Relaxed structures: TiGeO4

In TiGeO4, every Ti atom was replaced by Si, Zr, Sn or Hf. Each began in the structure of TiGeO4, and the atoms and the lattice relaxed within its symmetry.

ZrGeO4 (Cmmm), held on the lattice of TiGeO4, relaxed in PBEsol (VASP):
{"group": "Cmmm", "cell": {"a": 6.403, "b": 6.428, "c": 2.894}, "sites": [["Ge", "2b", 0, 0.5, 0], ["O", "4g", 0.2158, 0, 0], ["O", "4j", 0, 0.3148, 0.5], ["Zr", "2d", 0, 0, 0.5]]}
